Relaxed structures: Ti2TaNbC4

One point defect at a time was put into Ti2TaNbC4: Nb-on-Ti antisite (site 2 of 2); Ti-on-Nb antisite; Ta-on-Nb antisite. The perfect cell has 32 atoms. Its lattice was held, and the atoms relaxed.

Ti2TaNbC4 (R3m), relaxed in r2SCAN (VASP):
{"group": "R3m", "cell": {"a": 3.121, "c": 30.493}, "sites": [["C", "3a", 0, 0, 0.1269], ["C", "3a", 0, 0, 0.3745], ["C", "3a", 0, 0, 0.6237], ["C", "3a", 0, 0, 0.8752], ["Nb", "3a", 0, 0, 0.7513], ["Ta", "3a", 0, 0, 0.9988], ["Ti", "3a", 0, 0, 0.2484], ["Ti", "3a", 0, 0, 0.5013]]}

Ti2TaNbC4 (R3m), relaxed in PBEsol (Quantum ESPRESSO):
{"group": "R3m", "cell": {"a": 3.097, "c": 30.226}, "sites": [["C", "3a", 0, 0, 0.1272], ["C", "3a", 0, 0, 0.3746], ["C", "3a", 0, 0, 0.6233], ["C", "3a", 0, 0, 0.8751], ["Nb", "3a", 0, 0, 0.7515], ["Ta", "3a", 0, 0, 0.9986], ["Ti", "3a", 0, 0, 0.2483], ["Ti", "3a", 0, 0, 0.5014]]}

A neutral Nb-on-Ti antisite (site 2 of 2) in Ti2TaNbC4 (R3m), 32-atom cell, relaxed in r2SCAN (VASP):
{"group": "R3m", "cell": {"a": 6.241, "c": 30.493}, "sites": [["C", "3a", 0, 0, 0.1269], ["C", "3a", 0, 0, 0.3746], ["C", "3a", 0, 0, 0.6238], ["C", "3a", 0, 0, 0.8751], ["C", "9b", 0.0003, 0.5001, 0.3747], ["C", "9b", 0.003, 0.5015, 0.624], ["C", "9b", 0.1668, 0.3337, 0.4601], ["C", "9b", 0.1679, 0.3357, 0.208], ["Nb", "3a", 0, 0, 0.2484], ["Nb", "3a", 0, 0, 0.7515], ["Nb", "9b", 0.1668, 0.3335, 0.0846], ["Ta", "3a", 0, 0, 0.9988], ["Ta", "9b", 0.1672, 0.3343, 0.3326], ["Ti", "3a", 0, 0, 0.5013], ["Ti", "9b", 0.0013, 0.5006, 0.5008], ["Ti", "9b", 0.167, 0.3339, 0.5819]]}

A neutral Nb-on-Ti antisite (site 2 of 2) in Ti2TaNbC4 (R3m), 32-atom cell, relaxed in PBEsol (Quantum ESPRESSO):
{"group": "R3m", "cell": {"a": 6.194, "c": 30.226}, "sites": [["C", "3a", 0, 0, 0.1271], ["C", "3a", 0, 0, 0.3747], ["C", "3a", 0, 0, 0.6234], ["C", "3a", 0, 0, 0.875], ["C", "9b", 0.0003, 0.5002, 0.3748], ["C", "9b", 0.0032, 0.5016, 0.6236], ["C", "9b", 0.1668, 0.3336, 0.4604], ["C", "9b", 0.1681, 0.3362, 0.2079], ["Nb", "3a", 0, 0, 0.2483], ["Nb", "3a", 0, 0, 0.7516], ["Nb", "9b", 0.1668, 0.3335, 0.0847], ["Ta", "3a", 0, 0, 0.9988], ["Ta", "9b", 0.1671, 0.3343, 0.3324], ["Ti", "3a", 0, 0, 0.5013], ["Ti", "9b", 0.0013, 0.5006, 0.5009], ["Ti", "9b", 0.1669, 0.3339, 0.5818]]}

A neutral Ti-on-Nb antisite in Ti2TaNbC4 (R3m), 32-atom cell, relaxed in r2SCAN (VASP):
{"group": "R3m", "cell": {"a": 6.241, "c": 30.493}, "sites": [["C", "3a", 0, 0, 0.1269], ["C", "3a", 0, 0, 0.3745], ["C", "3a", 0, 0, 0.6238], ["C", "3a", 0, 0, 0.8751], ["C", "9b", 0.0003, 0.5001, 0.6238], ["C", "9b", 0.0031, 0.5016, 0.375], ["C", "9b", 0.167, 0.3341, 0.2083], ["C", "9b", 0.168, 0.336, 0.4596], ["Nb", "9b", 0.1669, 0.3339, 0.0848], ["Ta", "3a", 0, 0, 0.9986], ["Ta", "9b", 0.1671, 0.3341, 0.3325], ["Ti", "3a", 0, 0, 0.2486], ["Ti", "3a", 0, 0, 0.5016], ["Ti", "3a", 0, 0, 0.7512], ["Ti", "9b", 0.0006, 0.5003, 0.5008], ["Ti", "9b", 0.1669, 0.3338, 0.5817]]}

A neutral Ti-on-Nb antisite in Ti2TaNbC4 (R3m), 32-atom cell, relaxed in PBEsol (Quantum ESPRESSO):
{"group": "R3m", "cell": {"a": 6.194, "c": 30.226}, "sites": [["C", "3a", 0, 0, 0.1272], ["C", "3a", 0, 0, 0.3747], ["C", "3a", 0, 0, 0.6234], ["C", "3a", 0, 0, 0.8751], ["C", "9b", 0.0003, 0.5001, 0.6235], ["C", "9b", 0.0033, 0.5016, 0.3751], ["C", "9b", 0.167, 0.3339, 0.2083], ["C", "9b", 0.1682, 0.3364, 0.4598], ["Nb", "9b", 0.1669, 0.3338, 0.0849], ["Ta", "3a", 0, 0, 0.9987], ["Ta", "9b", 0.167, 0.3341, 0.3323], ["Ti", "3a", 0, 0, 0.2485], ["Ti", "3a", 0, 0, 0.5015], ["Ti", "3a", 0, 0, 0.7514], ["Ti", "9b", 0.0006, 0.5003, 0.5009], ["Ti", "9b", 0.1669, 0.3338, 0.5816]]}

A neutral Ta-on-Nb antisite in Ti2TaNbC4 (R3m), 32-atom cell, relaxed in r2SCAN (VASP):
{"group": "R3m", "cell": {"a": 6.241, "c": 30.493}, "sites": [["C", "3a", 0, 0, 0.127], ["C", "3a", 0, 0, 0.3744], ["C", "3a", 0, 0, 0.6236], ["C", "3a", 0, 0, 0.8752], ["C", "9b", 0.0001, 0.5001, 0.6237], ["C", "9b", 0.0015, 0.5008, 0.3747], ["C", "9b", 0.1668, 0.3336, 0.2084], ["C", "9b", 0.1674, 0.3348, 0.46], ["Nb", "9b", 0, 0.5, 0.7513], ["Ta", "3a", 0, 0, 0.7514], ["Ta", "3a", 0, 0, 0.9989], ["Ta", "9b", 0.0003, 0.5001, 0.9987], ["Ti", "3a", 0, 0, 0.2485], ["Ti", "3a", 0, 0, 0.5013], ["Ti", "9b", 0.1668, 0.3335, 0.5817], ["Ti", "9b", 0.1668, 0.3337, 0.8347]]}

A neutral Ta-on-Nb antisite in Ti2TaNbC4 (R3m), 32-atom cell, relaxed in PBEsol (Quantum ESPRESSO):
{"group": "R3m", "cell": {"a": 6.194, "c": 30.226}, "sites": [["C", "3a", 0, 0, 0.1272], ["C", "3a", 0, 0, 0.3746], ["C", "3a", 0, 0, 0.6232], ["C", "3a", 0, 0, 0.8752], ["C", "9b", 0.0001, 0.5001, 0.6233], ["C", "9b", 0.0012, 0.5006, 0.3748], ["C", "9b", 0.1668, 0.3335, 0.2084], ["C", "9b", 0.1672, 0.3344, 0.4604], ["Nb", "9b", 0, 0.5, 0.7515], ["Ta", "3a", 0, 0, 0.7515], ["Ta", "3a", 0, 0, 0.9987], ["Ta", "9b", 0.0002, 0.5001, 0.9985], ["Ti", "3a", 0, 0, 0.2484], ["Ti", "3a", 0, 0, 0.5014], ["Ti", "9b", 0.1667, 0.3335, 0.5817], ["Ti", "9b", 0.1668, 0.3336, 0.8348]]}
